TiNiGePb (Pmn21)

This crystal was modelled from TiNiGeSi (Pmn21; itself made from NiSi by substitution) by replacing Si by Pb.

Structure relaxed by r2SCAN in the program VASP. Relaxed separately: PBEsol (VASP) and the machine-learned potential PET-OMat-S.

Computing times, on virtual CPUs of a shared Intel Xeon server
Method | k-points | One run
r2SCAN (VASP) | 10×7×8 | not given
r2SCAN (GPAW) | 10×7×8 | 5 min on 8 CPUs
PBEsol (VASP) | 10×7×8 | not given
MS2 (GPAW) | 10×7×8 | 5.5 min on 8 CPUs
PET-OMat-S | n/a | under 1 s on 1 CPU
One run is the wall time to compute the 8-atom cell from scratch, at fixed geometry with those k-points, plus any analysis of its bands, orbitals and charges, which differs between methods.

An atom moved by 1.5 Å as the cell relaxed, so its bonds may not be those that it was built with. The properties listed below are for a state with no moment on Ni. The density of states is a broadened average over interpolated bands, and can be 20% or more from the value at the Fermi level itself.

Method | Formation energy (eV/atom) | Volume per atom (Å³) | Bulk modulus (GPa) | Density of states at E_F (states/eV per atom)
r2SCAN | −0.243 | 18.40 | n/a | 0.37
PBEsol | −0.268 | 17.81 | n/a | 0.44
PET-OMat-S | −0.211 | 18.68 | 65 | n/a

It has no band gap in r2SCAN, and the states at the Fermi level are mainly Ti d and Ni d.

At 0 K, PET-OMat-S finds no imaginary vibration in a supercell of 64 atoms.

The crystal is orthorhombic (Pmn21). Its primitive cell in POSCAR format:
TiNiGePb
1.0
4.1344 0 0
0 6.6443 0
0 0 5.3591
Pb Ti Ni Ge
2 2 2 2
Direct
0.5 0.5786 0.6049
0 0.4214 0.1049
0.5 0.1456 0.3792
0 0.8544 0.8792
0 0.1623 0.6373
0.5 0.8377 0.1373
0 0.8666 0.3786
0.5 0.1334 0.8786